Relaxed structures: Hg2TlAlCl4

In Hg2TlAlCl4, every Hg atom was replaced by Zn or Cd. Each began in the structure of Hg2TlAlCl4, and the atoms and the lattice relaxed within its symmetry.

Hg2TlAlCl4 (Cm), relaxed in r2SCAN (VASP):
{"group": "Cm", "cell": {"a": 6.236, "b": 13.326, "c": 6.324, "beta": 98.32}, "sites": [["Al", "2a", 0.309, 0, 0.644], ["Cl", "2a", 0.1508, 0.5, 0.6249], ["Cl", "2a", 0.28, 0, 0.9811], ["Cl", "4b", 0.1609, 0.1319, 0.4967], ["Hg", "4b", 0.253, 0.2725, 0.9889], ["Tl", "2a", 0.3124, 0.5, 0.1596]]}

Hg2TlAlCl4 (Cm), relaxed in PBEsol (GPAW):
{"group": "Cm", "cell": {"a": 6.071, "b": 12.917, "c": 6.293, "beta": 98.45}, "sites": [["Al", "2a", 0.3462, 0, 0.3558], ["Cl", "2a", 0.3797, 0, 0.0159], ["Cl", "2a", 0.4928, 0.5, 0.3695], ["Cl", "4b", 0.4964, 0.1369, 0.5062], ["Hg", "4b", 0.4032, 0.2716, 0.0138], ["Tl", "2a", 0.3467, 0.5, 0.838]]}

Zn2TlAlCl4 (Cm), relaxed in PBEsol (GPAW):
{"group": "Cm", "cell": {"a": 5.478, "b": 11.681, "c": 6.501, "beta": 93.99}, "sites": [["Al", "2a", 0.3219, 0, 0.6234], ["Cl", "2a", 0.2143, 0.5, 0.6624], ["Cl", "2a", 0.2286, 0, 0.9459], ["Cl", "4b", 0.1997, 0.151, 0.4613], ["Tl", "2a", 0.2504, 0.5, 0.1707], ["Zn", "4b", 0.2327, 0.2596, 0.028]]}

Cd2TlAlCl4 (Cm), relaxed in PBEsol (GPAW):
{"group": "Cm", "cell": {"a": 5.781, "b": 12.28, "c": 6.424, "beta": 96.12}, "sites": [["Al", "2a", 0.334, 0, 0.3665], ["Cd", "4b", 0.4192, 0.2603, 0.9936], ["Cl", "2a", 0.413, 0, 0.0409], ["Cl", "2a", 0.4595, 0.5, 0.3465], ["Cl", "4b", 0.468, 0.1447, 0.521], ["Tl", "2a", 0.384, 0.5, 0.8359]]}

Zn2TlAlCl4 (Cm), held on the lattice of Hg2TlAlCl4, relaxed in r2SCAN (VASP):
{"group": "Cm", "cell": {"a": 6.233, "b": 13.324, "c": 6.327, "beta": 98.35}, "sites": [["Al", "2a", 0.3465, 0, 0.3614], ["Cl", "2a", 0.0053, 0, 0.3835], ["Cl", "2a", 0.3738, 0, 0.023], ["Cl", "4b", 0.4953, 0.1325, 0.5047], ["Tl", "2a", 0.3466, 0.5, 0.8601], ["Zn", "4b", 0.401, 0.2685, 0.9909]]}

Zn2TlAlCl4 (Cm), held on the lattice of Hg2TlAlCl4, relaxed in PBEsol (GPAW):
{"group": "Cm", "cell": {"a": 6.07, "b": 12.917, "c": 6.295, "beta": 98.46}, "sites": [["Al", "2a", 0.347, 0, 0.3634], ["Cl", "2a", 0.3814, 0, 0.0228], ["Cl", "2a", 0.4932, 0.5, 0.3759], ["Cl", "4b", 0.4964, 0.1375, 0.5112], ["Tl", "2a", 0.3521, 0.5, 0.8579], ["Zn", "4b", 0.3992, 0.2676, 0.9883]]}
